Relaxed structures from a DFT study of vanadium (V, which isn't a vacancy) on B's site in BN (P63/mmc)

They can include metastable forms and reference structures, such as a clean host or a free molecule. Learned potentials proposed many of the starting structures, and made any amorphous part.

A periodic cell (B99N100V, charge -1, atomic moments summing to 2.5 μB), relaxed in r2SCAN+rVV10:
200
Lattice="12.5026 0 0 6.2513 10.8276 0 0 0 13.0573" pbc="T T T"
N 11.177 0.679 1.258
N 8.721 0.719 1.439
B 9.989 1.426 1.392
N 16.235 9.359 1.436
B 17.481 10.103 1.39
B 7.49 1.443 1.537
B 16.247 7.932 1.532
N 13.749 9.382 1.537
B 14.996 10.102 1.461
N 3.766 0.719 1.645
N 6.247 0.721 1.578
B 5 1.442 1.624
N 7.499 2.889 1.577
N 10.007 2.884 1.58
B 6.247 3.608 1.622
B 8.761 3.603 1.587
N 3.749 5.051 1.649
N 6.251 5.053 1.631
N 8.751 5.053 1.603
N 11.245 5.08 1.562
N 13.758 5.069 1.637
B 4.998 5.773 1.618
B 7.502 5.776 1.614
B 10.001 5.782 1.563
B 12.505 5.782 1.592
B 15.001 5.775 1.614
N 5 7.216 1.57
N 7.501 7.219 1.601
N 10.005 7.221 1.554
N 12.505 7.226 1.57
N 15 7.216 1.569
B 8.758 7.937 1.564
B 11.255 7.942 1.562
B 13.753 7.941 1.561
B 6.25 7.951 1.583
N 6.25 9.39 1.578
N 8.771 9.365 1.566
N 11.259 9.382 1.574
B 10.008 10.105 1.598
B 12.503 10.106 1.565
N 4.997 2.888 1.654
B 3.734 3.6 1.714
B 11.267 3.638 1.718
B 7.532 10.105 1.719
B 2.502 1.417 1.864
N 2.494 2.884 1.853
B 13.731 3.626 1.862
N 1.353 0.635 2.072
N 12.479 3.024 2.072
V 12.18 1.26 2.808
B 6.252 0.723 4.886
B 8.752 0.726 4.896
B 11.255 0.723 4.929
N 5.004 1.445 4.921
N 7.501 1.446 4.892
N 9.996 1.453 4.949
B 5.003 2.889 4.923
B 7.501 2.889 4.904
N 6.252 3.61 4.905
N 8.749 3.613 4.935
B 3.752 5.054 4.921
B 6.252 5.053 4.9
B 8.752 5.055 4.915
N 5.002 5.775 4.902
N 7.502 5.775 4.905
N 10.002 5.776 4.918
N 12.504 5.776 4.932
N 15.005 5.777 4.919
B 5.002 7.218 4.9
B 7.503 7.217 4.913
B 10.002 7.219 4.897
B 12.503 7.218 4.886
B 15.004 7.219 4.882
N 6.253 7.936 4.931
N 8.753 7.939 4.916
N 11.253 7.941 4.884
N 13.754 7.941 4.871
N 16.254 7.939 4.887
B 11.253 9.385 4.887
B 13.755 9.386 4.862
B 16.257 9.382 4.893
N 10.004 10.106 4.932
N 12.504 10.106 4.873
N 15.006 10.107 4.873
N 17.508 10.096 4.947
B 1.269 0.722 5.038
B 3.755 0.723 4.957
N 2.513 1.448 5.04
B 2.507 2.891 5.009
B 9.999 2.894 4.976
B 12.512 2.904 5.04
N 3.755 3.612 4.959
N 11.25 3.615 5.028
N 13.763 3.618 5.041
B 11.253 5.054 4.953
B 13.756 5.056 4.957
B 6.255 9.378 4.972
B 8.753 9.384 4.952
N 7.505 10.101 5.025
N 12.52 1.454 5.071
N 13.753 9.384 8.148
N 1.251 0.722 8.203
N 3.752 0.722 8.19
N 6.252 0.722 8.161
N 8.752 0.722 8.156
N 11.253 0.722 8.177
B 2.501 1.444 8.201
B 5.001 1.444 8.177
B 7.502 1.444 8.16
B 10.003 1.444 8.171
B 12.503 1.444 8.198
N 2.501 2.888 8.204
N 5.002 2.887 8.178
N 7.502 2.888 8.164
N 10.003 2.888 8.179
N 12.503 2.888 8.204
B 3.751 3.609 8.187
B 6.252 3.609 8.169
B 8.753 3.609 8.171
B 11.253 3.609 8.19
B 13.753 3.609 8.201
N 3.751 5.053 8.176
N 6.252 5.053 8.166
N 8.753 5.053 8.17
N 11.253 5.054 8.185
N 13.753 5.053 8.189
B 5.001 5.775 8.166
B 7.502 5.775 8.166
B 10.003 5.775 8.174
B 12.503 5.775 8.18
B 15.003 5.775 8.174
N 5.002 7.219 8.16
N 7.502 7.219 8.168
N 10.003 7.219 8.169
N 12.503 7.219 8.164
N 15.004 7.219 8.158
B 6.252 7.941 8.167
B 8.753 7.941 8.173
B 11.253 7.94 8.165
B 13.753 7.941 8.156
B 16.254 7.941 8.156
N 6.252 9.384 8.176
N 8.753 9.384 8.183
N 11.253 9.384 8.164
N 16.254 9.384 8.153
B 7.502 10.106 8.188
B 10.003 10.106 8.18
B 12.503 10.106 8.157
B 15.004 10.106 8.151
B 17.504 10.106 8.168
B 6.251 0.722 11.409
B 8.754 0.723 11.384
B 11.255 0.723 11.426
N 5.001 1.443 11.433
N 7.501 1.444 11.389
N 10.001 1.444 11.385
N 12.504 1.444 11.424
B 5 2.887 11.443
B 7.502 2.887 11.412
B 10.004 2.886 11.417
N 6.251 3.609 11.425
N 8.751 3.609 11.411
N 11.252 3.608 11.435
B 3.751 5.051 11.44
B 6.251 5.052 11.427
B 8.752 5.052 11.423
B 11.253 5.05 11.438
B 13.753 5.05 11.45
N 5.001 5.773 11.421
N 7.501 5.774 11.419
N 10.002 5.774 11.421
N 12.503 5.774 11.43
N 15.003 5.774 11.429
B 5.002 7.218 11.407
B 7.501 7.218 11.42
B 10.002 7.217 11.422
B 12.503 7.217 11.415
B 15.004 7.217 11.405
N 6.252 7.939 11.405
N 8.752 7.939 11.419
N 11.252 7.939 11.41
N 13.753 7.939 11.395
N 16.254 7.939 11.384
B 6.251 9.385 11.413
B 8.75 9.384 11.437
B 11.252 9.384 11.416
B 13.754 9.384 11.388
B 16.256 9.384 11.38
N 7.502 10.105 11.433
N 10.002 10.105 11.43
N 12.503 10.105 11.397
N 15.003 10.105 11.368
N 17.504 10.104 11.382
B 1.248 0.723 11.454
B 3.749 0.722 11.451
N 2.5 1.443 11.463
B 2.499 2.886 11.471
B 12.503 2.883 11.455
N 3.751 3.608 11.454
N 13.753 3.608 11.464

A periodic cell (B99N100V, charge +1, atomic moments summing to 0.9 μB), relaxed in r2SCAN+rVV10:
200
Lattice="12.5026 0 0 6.2513 10.8276 0 0 0 13.0573" pbc="T T T"
V 12.506 1.423 0.59
N 12.503 3.011 1.418
N 1.339 0.664 1.545
N 11.16 0.661 1.526
N 2.502 2.893 1.636
N 9.999 2.893 1.632
B 11.227 3.653 1.605
B 13.777 3.655 1.607
N 6.251 5.052 1.639
B 7.498 5.772 1.649
B 6.251 7.928 1.647
N 6.25 9.377 1.618
B 7.526 10.064 1.636
B 17.476 10.062 1.631
N 3.77 0.719 1.699
N 6.25 0.722 1.674
N 8.731 0.72 1.701
B 2.536 1.445 1.657
B 5.011 1.446 1.682
B 7.49 1.447 1.683
B 9.965 1.445 1.651
N 5.003 2.889 1.662
N 7.499 2.889 1.66
B 3.758 3.614 1.661
B 6.25 3.612 1.654
B 8.743 3.615 1.657
N 3.753 5.054 1.66
N 8.748 5.055 1.654
N 11.241 5.078 1.678
N 13.762 5.079 1.684
B 5.003 5.772 1.652
B 9.991 5.786 1.674
B 12.501 5.79 1.678
B 15.013 5.786 1.682
N 5.001 7.214 1.655
N 7.501 7.214 1.651
N 10.002 7.219 1.672
N 12.502 7.224 1.669
N 15.001 7.219 1.68
B 8.755 7.927 1.676
B 11.251 7.942 1.673
B 13.751 7.942 1.678
B 16.248 7.926 1.683
N 8.768 9.362 1.692
N 11.256 9.383 1.671
N 13.748 9.383 1.677
N 16.235 9.361 1.698
B 10.011 10.1 1.691
B 12.502 10.106 1.676
B 14.992 10.1 1.696
B 1.25 0.723 4.886
B 3.752 0.722 4.902
B 6.252 0.722 4.911
B 8.752 0.722 4.902
B 11.254 0.723 4.887
N 2.501 1.444 4.888
N 5.001 1.444 4.907
N 7.502 1.444 4.907
N 10.003 1.444 4.888
N 12.503 1.444 4.887
B 2.501 2.888 4.893
B 5.002 2.888 4.906
B 7.502 2.888 4.905
B 10.002 2.888 4.892
B 12.503 2.886 4.886
N 3.751 3.61 4.9
N 6.252 3.61 4.906
N 8.752 3.61 4.898
N 11.253 3.609 4.884
N 13.753 3.609 4.885
B 3.751 5.054 4.905
B 6.252 5.053 4.906
B 8.752 5.053 4.903
B 11.253 5.054 4.897
B 13.753 5.053 4.899
N 5.001 5.775 4.905
N 7.502 5.775 4.904
N 10.002 5.775 4.902
N 12.503 5.775 4.9
N 15.003 5.775 4.905
B 5.001 7.219 4.905
B 7.502 7.219 4.904
B 10.002 7.219 4.908
B 12.503 7.219 4.909
B 15.003 7.219 4.91
N 6.252 7.941 4.899
N 8.752 7.941 4.905
N 11.253 7.941 4.909
N 13.753 7.941 4.911
N 16.254 7.941 4.907
B 6.252 9.385 4.895
B 8.752 9.384 4.901
B 11.253 9.384 4.911
B 13.753 9.384 4.912
B 16.254 9.384 4.903
N 7.502 10.107 4.889
N 10.002 10.106 4.905
N 12.503 10.106 4.912
N 15.003 10.106 4.906
N 17.504 10.106 4.89
B 2.502 1.445 8.144
B 5.002 1.445 8.15
B 7.501 1.445 8.149
B 10.001 1.445 8.143
B 12.503 1.444 8.139
N 2.501 2.888 8.146
N 10.002 2.888 8.145
N 12.503 2.888 8.149
B 3.752 3.61 8.146
B 8.751 3.61 8.146
B 11.251 3.611 8.141
B 13.754 3.611 8.141
N 11.252 5.053 8.146
N 13.753 5.053 8.147
B 10.001 5.776 8.146
B 12.503 5.776 8.145
B 15.004 5.776 8.147
B 6.251 7.939 8.148
B 8.752 7.94 8.149
B 16.253 7.94 8.149
N 6.251 9.384 8.149
B 7.502 10.105 8.146
B 10.003 10.106 8.149
B 15.002 10.106 8.149
B 17.503 10.105 8.145
N 1.25 0.723 8.154
N 3.751 0.723 8.151
N 6.251 0.723 8.155
N 8.752 0.723 8.15
N 11.253 0.723 8.153
N 5.001 2.888 8.153
N 7.502 2.888 8.152
B 6.251 3.61 8.151
N 3.751 5.053 8.151
N 6.251 5.053 8.155
N 8.752 5.053 8.15
B 5.001 5.775 8.151
B 7.501 5.775 8.15
N 5.001 7.219 8.152
N 7.502 7.219 8.152
N 10.002 7.219 8.152
N 12.503 7.219 8.152
N 15.003 7.219 8.152
B 11.252 7.941 8.151
B 13.753 7.941 8.151
N 8.752 9.384 8.151
N 11.252 9.385 8.155
N 13.753 9.385 8.155
N 16.254 9.384 8.151
B 12.502 10.106 8.153
B 12.502 2.927 11.34
N 11.25 3.614 11.339
N 13.754 3.614 11.339
B 1.281 0.706 11.36
B 3.761 0.719 11.394
B 6.251 0.721 11.423
B 8.741 0.719 11.39
B 11.221 0.706 11.356
N 2.503 1.446 11.363
N 5.002 1.445 11.417
N 7.5 1.445 11.415
N 9.999 1.446 11.359
B 2.508 2.894 11.359
B 5.003 2.889 11.412
B 7.499 2.889 11.411
B 9.994 2.894 11.358
N 3.75 3.611 11.398
N 6.251 3.61 11.424
N 8.752 3.611 11.397
B 3.751 5.057 11.407
B 6.251 5.054 11.422
B 8.751 5.057 11.406
B 11.25 5.066 11.373
B 13.754 5.066 11.373
N 5 5.776 11.422
N 7.502 5.777 11.422
N 10.002 5.778 11.405
N 12.502 5.778 11.393
N 15.003 5.777 11.406
B 4.999 7.218 11.412
B 7.503 7.218 11.412
B 10.004 7.221 11.417
B 12.502 7.224 11.419
B 15.001 7.221 11.418
N 6.251 7.942 11.403
N 8.752 7.941 11.415
N 11.252 7.942 11.429
N 13.752 7.942 11.429
N 16.252 7.941 11.414
B 6.251 9.376 11.37
B 8.761 9.379 11.394
B 11.255 9.384 11.428
B 13.749 9.384 11.427
B 16.244 9.379 11.391
N 7.502 10.105 11.368
N 10.003 10.107 11.412
N 12.502 10.107 11.434
N 15.002 10.107 11.41
N 17.502 10.105 11.363
N 12.502 1.446 11.499

A periodic cell (B47N48V, atomic moments summing to 1.8 μB), relaxed in r2SCAN+rVV10:
96
Lattice="3.7508 -6.4965 6.5286 -7.5016 0 6.5286 -5.001 -8.662 0" pbc="T T T"
N -3.64 -8.005 1.489
B -3.722 -9.408 1.628
B -2.467 -7.232 1.631
N -2.5 -5.775 1.635
B -3.752 -5.022 1.646
N -0.001 -1.446 1.629
B -1.278 -0.738 1.643
B -1.254 -5.054 1.672
N -1.251 -3.61 1.7
B -0.002 -2.886 1.667
N -3.749 -3.587 1.77
B -2.503 -2.887 1.758
N -2.519 -1.458 1.767
B -3.759 -12.266 4.838
N -2.504 -11.546 4.824
N 1.246 -5.051 4.824
N -5.002 -11.548 4.888
B -7.499 -10.106 4.925
B -5.002 -10.103 4.901
B -2.504 -10.097 4.875
N -8.751 -9.384 4.914
N -6.25 -9.384 4.919
N -3.751 -9.382 4.899
N -1.25 -9.383 4.902
B -8.743 -7.943 4.88
B -6.248 -7.94 4.905
B -3.753 -7.937 4.907
B -1.253 -7.939 4.913
N -7.5 -7.218 4.897
N -5 -7.218 4.915
N -2.5 -7.218 4.919
N 0 -7.218 4.904
B -7.498 -5.776 4.892
B -5 -5.777 4.91
B -2.503 -5.775 4.92
B -0.008 -5.776 4.881
N -6.251 -5.053 4.908
N -3.75 -5.053 4.927
N -1.251 -5.053 4.913
B -6.25 -3.612 4.905
B -3.749 -3.612 4.93
B -1.252 -3.609 4.913
N -5 -2.889 4.923
N -2.5 -2.887 4.938
B -4.995 -1.45 4.894
V -1.247 -13.717 7.019
N -2.614 -14.497 8.009
N -1.255 -12.143 8.008
B -3.787 -13.725 8.149
N -3.758 -12.268 8.136
N -6.255 -12.272 8.184
B -7.499 -11.552 8.187
B -5.002 -11.549 8.173
B -2.51 -11.513 8.151
N -9.98 -10.134 8.242
N -7.494 -10.112 8.197
N -5.003 -10.104 8.185
B -8.74 -9.392 8.227
B -6.248 -9.385 8.187
B -3.761 -9.369 8.215
N -8.718 -7.947 8.246
N -6.243 -7.942 8.19
N -3.759 -7.93 8.195
B -7.487 -7.219 8.211
B -5.003 -7.213 8.179
B -2.508 -7.216 8.212
N -7.501 -5.775 8.193
N -5.008 -5.772 8.177
N -2.515 -5.775 8.2
B -6.258 -5.05 8.18
B -3.758 -5.056 8.176
B -1.269 -5.052 8.213
N -6.252 -3.611 8.187
N -3.747 -3.619 8.192
B -4.994 -2.902 8.207
N -2.519 -10.075 8.257
B -1.257 -9.374 8.272
N -1.262 -7.935 8.256
B -0.012 -7.219 8.269
N -0.037 -5.776 8.251
B -7.477 -14.451 11.332
B -8.753 -12.243 11.327
B -5.026 -5.788 11.328
N -8.752 -13.715 11.364
N -6.247 -13.714 11.358
B -6.244 -12.268 11.367
N -7.498 -11.546 11.354
N -5 -11.549 11.406
B -7.502 -10.099 11.407
B -5.001 -10.106 11.417
N -6.251 -9.383 11.424
N -3.751 -9.385 11.418
B -6.257 -7.943 11.409
B -3.751 -7.948 11.376
N -5.002 -7.222 11.357
N -2.499 -7.223 11.365

A periodic cell (B47N48V, charge +2), relaxed in HSE06:
96
Lattice="3.7508 -6.4965 6.5286 -7.5016 0 6.5286 -5.001 -8.662 0" pbc="T T T"
V -4.995 -7.225 0.752
N -3.648 -8 1.482
B -3.72 -9.457 1.619
B -2.421 -7.208 1.614
N -2.491 -5.774 1.63
B -3.704 -5.006 1.618
N 0.004 -1.453 1.636
B -1.268 -0.786 1.627
B -1.229 -5.049 1.657
N -3.745 -3.594 1.669
N -1.247 -3.611 1.666
B -2.493 -2.892 1.679
B 0.007 -2.908 1.661
N -2.511 -1.456 1.674
B -3.76 -12.266 4.893
N -5 -11.549 4.886
N -2.501 -11.548 4.899
B -7.498 -10.109 4.887
B -5.002 -10.104 4.879
B -2.503 -10.094 4.874
N -8.75 -9.385 4.884
N -6.25 -9.384 4.873
N -3.751 -9.383 4.864
N -1.25 -9.383 4.876
B -8.74 -7.946 4.878
B -6.247 -7.941 4.875
B -3.753 -7.937 4.873
B -1.254 -7.938 4.877
N -7.5 -7.219 4.864
N -5 -7.219 4.873
N -2.501 -7.218 4.87
N -0.001 -7.218 4.882
B -7.498 -5.776 4.874
B -5 -5.777 4.879
B -2.503 -5.775 4.881
B -0.012 -5.778 4.883
N -6.251 -5.053 4.871
N -3.751 -5.054 4.877
N -1.251 -5.053 4.883
N 1.249 -5.052 4.904
B -6.249 -3.612 4.882
B -3.749 -3.612 4.888
B -1.253 -3.61 4.89
N -5 -2.889 4.883
N -2.5 -2.888 4.89
B -4.991 -1.453 4.886
N -2.598 -14.489 8.012
N -1.254 -12.162 7.998
B -3.827 -13.698 8.143
B -2.553 -11.491 8.138
N -6.258 -12.27 8.181
N -3.762 -12.265 8.151
B -7.504 -11.55 8.178
B -5.024 -11.535 8.173
N -9.982 -10.132 8.186
N -7.497 -10.109 8.175
N -5.005 -10.101 8.173
N -2.515 -10.08 8.182
B -8.733 -9.394 8.177
B -6.251 -9.38 8.172
B -3.77 -9.362 8.179
B -1.255 -9.37 8.19
N -8.72 -7.945 8.179
N -6.241 -7.94 8.176
N -3.755 -7.93 8.181
N -1.255 -7.938 8.191
B -7.473 -7.215 8.181
B -5 -7.212 8.176
B -2.507 -7.215 8.183
B -0.014 -7.221 8.194
N -7.496 -5.775 8.183
N -5.004 -5.773 8.187
N -2.512 -5.776 8.192
N -0.03 -5.775 8.189
B -6.247 -5.056 8.181
B -3.756 -5.058 8.178
B -1.278 -5.047 8.186
N -6.248 -3.614 8.188
N -3.746 -3.619 8.192
B -4.99 -2.913 8.188
N -6.25 -13.715 11.427
B -6.242 -12.266 11.415
N -7.501 -11.549 11.425
N -5.001 -11.549 11.405
B -7.502 -10.095 11.402
B -5.001 -10.105 11.406
N -6.252 -9.383 11.402
N -3.751 -9.384 11.412
B -3.751 -7.951 11.421
B -6.261 -7.945 11.405
N -5.001 -7.219 11.43
N -2.5 -7.22 11.435
B -7.464 -14.459 11.474
B -8.752 -12.228 11.472
B -5.039 -5.796 11.473
N -8.752 -13.714 11.718

A periodic cell (B47N48V, charge +1, net moment 1 μB), relaxed in HSE06:
96
Lattice="3.7508 -6.4965 6.5286 -7.5016 0 6.5286 -5.001 -8.662 0" pbc="T T T"
N -6.347 -8 1.522
N -3.649 -8.008 1.545
B -3.718 -9.435 1.628
B -2.454 -7.222 1.649
N -2.498 -5.774 1.637
B -3.727 -5.012 1.612
B 0.004 -2.899 1.649
N 0.002 -1.451 1.62
B -1.274 -0.762 1.632
B -1.242 -5.053 1.659
N -3.746 -3.589 1.701
N -1.248 -3.612 1.669
B -2.496 -2.89 1.705
N -2.516 -1.459 1.71
N -2.502 -11.546 4.835
B -3.759 -12.266 4.852
N -5.001 -11.549 4.879
B -7.497 -10.108 4.902
B -5.001 -10.103 4.883
B -2.504 -10.094 4.854
N -8.75 -9.385 4.897
N -6.25 -9.384 4.893
N -3.751 -9.382 4.871
N -1.25 -9.383 4.868
B -8.74 -7.945 4.877
B -6.247 -7.941 4.888
B -3.753 -7.937 4.884
B -1.254 -7.938 4.882
N -7.499 -7.219 4.88
N -5.001 -7.218 4.892
N -2.501 -7.218 4.887
N -0.001 -7.218 4.881
B -7.498 -5.776 4.878
B -5.001 -5.777 4.893
B -2.503 -5.776 4.896
B -0.011 -5.778 4.874
N -6.251 -5.053 4.884
N -3.751 -5.054 4.898
N -1.251 -5.054 4.893
N 1.248 -5.052 4.855
B -6.249 -3.612 4.886
B -3.749 -3.612 4.904
B -1.252 -3.61 4.896
N -5 -2.889 4.897
N -2.499 -2.889 4.909
B -4.991 -1.452 4.886
V -1.24 -13.73 7.151
N -1.253 -12.144 7.952
B -2.529 -11.499 8.126
B -3.792 -13.712 8.168
N -6.252 -12.271 8.181
N -3.754 -12.265 8.15
B -7.498 -11.552 8.178
B -5.008 -11.542 8.173
N -9.977 -10.136 8.207
N -7.492 -10.111 8.179
N -5.002 -10.102 8.175
N -2.515 -10.075 8.203
B -8.735 -9.394 8.198
B -6.248 -9.382 8.174
B -3.764 -9.364 8.19
B -1.254 -9.37 8.214
N -8.723 -7.948 8.211
N -6.243 -7.941 8.177
N -3.756 -7.929 8.185
N -1.257 -7.935 8.214
B -7.484 -7.219 8.191
B -5.001 -7.214 8.174
B -2.506 -7.215 8.194
B -0.01 -7.22 8.226
N -7.498 -5.776 8.183
N -5.003 -5.773 8.18
N -2.508 -5.775 8.195
N -0.025 -5.775 8.221
B -6.251 -5.055 8.175
B -3.753 -5.057 8.173
B -1.266 -5.05 8.197
N -6.248 -3.615 8.177
N -3.743 -3.62 8.187
B -4.99 -2.909 8.188
B -7.47 -14.454 11.391
N -6.248 -13.715 11.388
B -6.244 -12.267 11.377
B -8.753 -12.233 11.374
N -7.5 -11.546 11.363
N -5.001 -11.549 11.396
B -7.502 -10.096 11.381
B -5.001 -10.105 11.397
N -6.251 -9.383 11.395
N -3.751 -9.384 11.404
B -6.26 -7.944 11.393
B -3.751 -7.949 11.39
N -5.001 -7.219 11.384
N -2.499 -7.22 11.396
B -5.032 -5.791 11.388
N -8.751 -13.713 11.541

A periodic cell (B47N48V, net moment 2 μB), relaxed in HSE06:
96
Lattice="3.7508 -6.4965 6.5286 -7.5016 0 6.5286 -5.001 -8.662 0" pbc="T T T"
N -3.75 -3.584 1.51
B -2.504 -2.886 1.518
N -2.524 -1.459 1.505
B -3.716 -9.413 1.641
B -2.46 -7.235 1.645
N -2.5 -5.775 1.64
B -1.255 -5.054 1.601
B -3.751 -5.018 1.627
N -1.252 -3.61 1.571
B -0.002 -2.885 1.599
N 0 -1.446 1.636
B -1.282 -0.742 1.619
N -6.376 -8.006 1.768
N -3.627 -8.013 1.783
N -5.008 -5.635 1.78
V -5.006 -7.221 2.735
B -3.749 -12.273 4.898
N -2.499 -11.551 4.895
N -5.001 -11.549 4.91
B -7.509 -10.108 4.91
B -5 -10.113 4.946
B -2.493 -10.113 4.913
N -8.753 -9.384 4.888
N -1.248 -9.385 4.882
B -8.762 -7.942 4.913
B -1.241 -7.944 4.898
N -5.001 -7.218 4.91
N -2.496 -7.218 4.947
N 0.002 -7.218 4.869
B -7.508 -5.77 4.945
B -2.494 -5.771 4.936
B 0.003 -5.774 4.885
N -1.25 -5.052 4.899
N 1.251 -5.052 4.882
B -6.254 -3.599 4.906
B -3.751 -3.601 4.908
B -1.25 -3.609 4.901
N -5.001 -2.886 4.886
N -2.501 -2.886 4.894
B -5.005 -1.441 4.877
N -6.253 -9.387 4.956
N -3.748 -9.387 4.956
B -6.277 -7.954 4.979
B -3.724 -7.955 4.974
N -7.505 -7.217 4.958
B -5.002 -5.745 4.976
N -6.253 -5.048 4.956
N -3.749 -5.049 4.952
N -6.256 -12.272 8.13
B -7.499 -11.554 8.128
B -5.003 -11.55 8.145
N -9.975 -10.138 8.085
N -7.492 -10.113 8.12
N -5.004 -10.104 8.131
N -2.522 -10.069 8.073
B -8.737 -9.394 8.099
B -6.248 -9.387 8.127
B -3.764 -9.367 8.102
B -1.258 -9.372 8.057
N -8.712 -7.95 8.089
N -6.241 -7.942 8.119
N -3.76 -7.927 8.108
N -1.265 -7.933 8.064
B -7.485 -7.219 8.113
B -5.003 -7.211 8.133
B -2.508 -7.214 8.098
B -0.015 -7.219 8.053
N -7.501 -5.775 8.132
N -5.009 -5.772 8.133
N -2.517 -5.775 8.114
N -0.043 -5.777 8.067
B -3.758 -5.056 8.131
B -1.273 -5.052 8.101
B -6.258 -5.05 8.136
N -6.252 -3.612 8.132
N -3.745 -3.62 8.125
B -4.992 -2.905 8.113
B -3.795 -13.727 8.164
N -3.759 -12.268 8.182
B -2.513 -11.507 8.171
B -7.505 -14.435 11.41
N -8.752 -13.715 11.403
N -6.252 -13.715 11.419
B -8.75 -12.275 11.415
B -6.254 -12.272 11.42
N -7.501 -11.55 11.405
N -5.001 -11.549 11.43
B -7.498 -10.108 11.4
B -5.002 -10.105 11.407
N -6.249 -9.384 11.386
N -3.751 -9.382 11.405
B -6.248 -7.94 11.391
B -3.751 -7.937 11.397
N -5 -7.218 11.391
N -2.501 -7.217 11.397
B -4.999 -5.774 11.407

A periodic cell (B47N48V, charge -1, net moment 3 μB), relaxed in HSE06:
96
Lattice="3.7508 -6.4965 6.5286 -7.5016 0 6.5286 -5.001 -8.662 0" pbc="T T T"
B -1.277 -0.727 1.39
B -2.51 -2.891 1.54
N -3.751 -3.593 1.597
N -1.253 -3.61 1.593
B -0.004 -2.877 1.587
N 0.002 -1.438 1.563
B -3.71 -9.388 1.69
B -1.265 -5.057 1.673
B -2.486 -7.245 1.818
N -2.505 -5.776 1.799
B -3.773 -5.032 1.816
N -3.633 -8.028 2.008
N -5.023 -5.629 2.03
V -5.295 -7.392 2.765
N 1.252 -5.052 4.848
B -3.747 -12.274 4.881
N -4.997 -11.55 4.896
N -2.498 -11.55 4.89
B -7.499 -10.105 4.883
B -4.996 -10.11 4.932
B -2.497 -10.108 4.921
N -8.749 -9.381 4.868
N -6.246 -9.39 4.911
N -1.247 -9.383 4.894
B -8.755 -7.937 4.89
B -6.25 -7.938 4.896
B -1.243 -7.939 4.903
N -7.506 -7.21 4.918
N 0.005 -7.217 4.857
B -7.505 -5.768 4.944
B -2.493 -5.77 4.939
B 0.004 -5.773 4.865
N -1.245 -5.049 4.891
B -6.25 -3.605 4.915
B -3.747 -3.604 4.915
B -1.247 -3.607 4.888
N -4.999 -2.884 4.895
N -2.497 -2.884 4.888
B -5.001 -1.44 4.873
N -3.746 -9.386 4.966
B -3.729 -7.94 4.968
N -4.984 -7.208 4.993
N -2.487 -7.213 4.965
B -4.991 -5.755 4.975
N -6.252 -5.046 4.976
N -3.741 -5.043 4.974
N -2.596 -14.486 7.804
B -3.773 -13.732 7.932
N 1.229 -7.961 7.964
B -0.01 -7.219 7.996
N -0.038 -5.776 7.982
N -6.249 -12.271 8.103
N -3.747 -12.271 8.111
B -4.989 -11.553 8.116
B -7.492 -11.549 8.117
N -9.972 -10.132 8.091
N -7.486 -10.109 8.123
N -4.996 -10.103 8.133
N -2.514 -10.069 8.096
B -8.736 -9.387 8.127
B -6.241 -9.384 8.132
B -3.753 -9.367 8.107
B -1.252 -9.375 8.101
N -6.239 -7.939 8.135
N -3.755 -7.925 8.12
N -1.259 -7.932 8.069
B -7.49 -7.219 8.15
B -5 -7.208 8.139
B -2.502 -7.212 8.103
N -5.008 -5.767 8.145
N -2.512 -5.772 8.119
B -3.755 -5.053 8.133
B -1.264 -5.053 8.073
N -6.249 -3.605 8.141
N -3.739 -3.616 8.121
B -4.987 -2.896 8.109
B -2.487 -11.512 8.236
N -8.72 -7.945 8.157
N -7.502 -5.773 8.17
B -6.26 -5.044 8.153
B -7.503 -14.436 11.4
N -8.748 -13.715 11.38
N -6.252 -13.712 11.414
B -8.752 -12.275 11.41
B -6.253 -12.27 11.425
N -7.502 -11.551 11.412
N -5.002 -11.546 11.439
B -7.502 -10.108 11.409
B -5.003 -10.104 11.411
N -6.252 -9.384 11.386
N -3.751 -9.384 11.405
B -6.247 -7.94 11.377
B -3.75 -7.94 11.385
N -4.998 -7.219 11.364
N -2.5 -7.218 11.388
B -4.997 -5.773 11.396
